Crystal record: LaCd4 (I4/mmm)

The starting structure is that of LaZn4 (Cmcm), with Zn replaced by Cd.

Structure relaxed by r2SCAN in the program VASP. Relaxed separately: PBEsol (GPAW) and the machine-learned potential PET-OMAD-S.

Computing times, on virtual CPUs of a shared AMD EPYC server
Method | k-points | One run
r2SCAN (VASP) | 9×9×9 | not given
r2SCAN (GPAW) | 9×9×9 | 5.7 min on 8 CPUs
PBEsol (GPAW) | 9×9×9 | 3.3 min on 4 CPUs
PET-OMAD-S | n/a | under 1 s on 1 CPU
One run is the wall time to compute the 5-atom cell from scratch, at fixed geometry with those k-points, plus any analysis of its bands, orbitals and charges, which differs between methods.

A machine-learned potential finds that this structure, once disturbed, distorts and gains at least 14 meV per atom. The density of states is a broadened average over interpolated bands, and can be 20% or more from the value at the Fermi level itself. The k-mesh alone can make changes of about 3% in the density of states, so its trend here is hardly resolved.

Property | Method and value
Formation energy (eV/atom) | r2SCAN gives −0.302, PBEsol gives −0.259, PET-OMAD-S gives −0.209
Volume per atom (Å³) | r2SCAN gives 25.63, PBEsol gives 24.47, PET-OMAD-S gives 24.90
Density of states at E_F (states/eV per atom) | r2SCAN gives 0.71, PBEsol gives 0.74
Highest phonon at Γ (cm⁻¹) | PET-OMAD-S gives 169

It has no band gap in r2SCAN, and the states at the Fermi level are mainly Cd p and La d.

At 0 K, local-orbital LDA in the program CP2K finds no imaginary vibration at the zone centre, though PET-OMAD-S finds it unstable against strain.

{"space_group": "I4/mmm (No. 139)", "abc_angstrom": [4.544, 4.544, 12.411], "angles": [90, 90, 90], "sites": [["Cd", "4d", 0, 0.5, 0.25], ["Cd", "4e", 0, 0, 0.3898], ["La", "2a", 0, 0, 0]]}